Computed properties of BaScGaTe4 (P-42m)

This crystal was modelled from BaAl2Te4 (P4/nbm) by replacing 50% of the Al by Ga in an ordered pattern, then replacing Al by Sc.

r2SCAN: meta-GGA DFT (our DFT code), gave the structure
HSE06: hybrid DFT (our DFT code), at the r2SCAN geometry
PBEsol: plane-wave DFT (our DFT code), relaxed for itself

Computing times, on virtual CPUs of a shared AMD EPYC server
Method | k-points | One run
r2SCAN (our DFT code) | 3×3×4 | 50 s on 2 CPUs
PBEsol (our DFT code) | 3×3×4 | 43 s on 1 CPU
LAK (VASP) | 3×3×4 | not given
HSE06 (our DFT code) | 2×2×2 | 43 s on 2 CPUs
Hartree-Fock (our DFT code) | 2×2×2 | 92 s on 2 CPUs
One run is the wall time to compute the 14-atom cell from scratch, at fixed geometry with those k-points, plus any analysis of its bands, orbitals and charges, which differs between methods.

Spin-orbit coupling is left out of the properties listed below, though the crystal holds Te.

Property | r2SCAN | HSE06 | PBEsol
Band gap (eV) | 2.07 | 2.54 | 1.58
Formation energy (eV/atom) | −1.232 | n/a | −1.000
Volume per atom (Å³) | 37.33 | n/a | 34.89
Mean static permittivity | 10.4 | n/a | 11.8
Bulk modulus (GPa) | n/a | n/a | 24
Harmonic-mean electron mass (m_e) | 0.788 | n/a | 0.505

In r2SCAN the gap is direct; the valence edge is mainly Te p and Sc d; the conduction edge is mainly Ga s, Sc d and Te p. Hartree-Fock typically makes a semiconductor's gap 5.9 eV too wide. Hartree-Fock in our DFT code disagrees on the band gap, giving 7.90 eV. OFR2 in the program VASP has no result, as it failed a test of convergence.

At 0 K, r2SCAN finds no imaginary vibration at the zone centre.

The crystal is tetragonal (P-42m). Its primitive cell in fractional coordinates:
a, b, c = 8.703, 8.703, 6.898 Å; α, β, γ = 90°, 90°, 90°
Ga 0.5 0 0
Ga 0 0.5 0.5
Sc 0 0.5 0
Sc 0.5 0 0.5
Te 0.829 0.671 0.2657
Te 0.671 0.829 0.7672
Te 0.329 0.829 0.2328
Te 0.171 0.671 0.7343
Te 0.171 0.329 0.2657
Te 0.329 0.171 0.7672
Te 0.671 0.171 0.2328
Te 0.829 0.329 0.7343
Ba 0 0 0
Ba 0.5 0.5 0

Ga has 4 Te at 2.65 Å.